Crystal record: SrAg6Sn2 (P4/mmm)

The starting structure is a calculated one from the Alexandria database (agm003483722).

How was it computed?
The geometry is from PBEsol (our DFT code, 420 eV cutoff) under symmetry constraints. Values from the hybrid HSE06 (our DFT code), the machine-learned potential SevenNet-l3i5 and r2SCAN (VASP) follow a separate relaxation.

Computing times, on virtual CPUs of a shared AMD EPYC server
Method | k-points | One run
PBEsol (our DFT code) | 7×7×4 | 31 s on 1 CPU
SCAN+rVV10 (VASP) | 7×7×4 | not given
r2SCAN (VASP) | 7×7×4 | not given
HSE06 (our DFT code) | 7×7×4 | 65 s on 8 CPUs
SevenNet-l3i5 | n/a | under 1 s on 1 CPU
One run is the wall time to compute the 9-atom cell from scratch, at fixed geometry with those k-points, plus any analysis of its bands, orbitals and charges, which differs between methods.

PBEsol: This metal's shear constants change too much with the k-mesh or smearing to give. HSE06 tends to make a metal's bands too wide and its moments too large, so a GGA is often nearer to measurement. The density of states is a broadened average over interpolated bands, and can be 20% or more from the value at the Fermi level itself.

Where are the atoms?
Tetragonal, P4/mmm (No. 123), with a = 4.595 Å, c = 9.068 Å
Sr 1a (0, 0, 0)
Ag 1b (0, 0, 1/2), 1d (1/2, 1/2, 1/2), 4i (0, 1/2, 0.320)
Sn 2h (1/2, 1/2, 0.156)

What does the calculation predict?
Property | PBEsol | HSE06 | SevenNet-l3i5 | r2SCAN
Formation energy (eV/atom) | −0.185 | −0.180 | −0.164 | −0.179
Volume per atom (Å³) | 21.27 | 22.42 | 22.76 | 22.10
Bulk modulus (GPa) | 73 | n/a | 54 | n/a
Density of states at E_F (states/eV per atom) | 0.30 | 0.25 | n/a | 0.28
Highest phonon at Γ (cm⁻¹) | 178 | n/a | 137 | n/a

It has no band gap in PBEsol. It has none in HSE06 either.

What is known of its stability?
At 0 K, PBEsol finds a vibration that is very soft or unstable.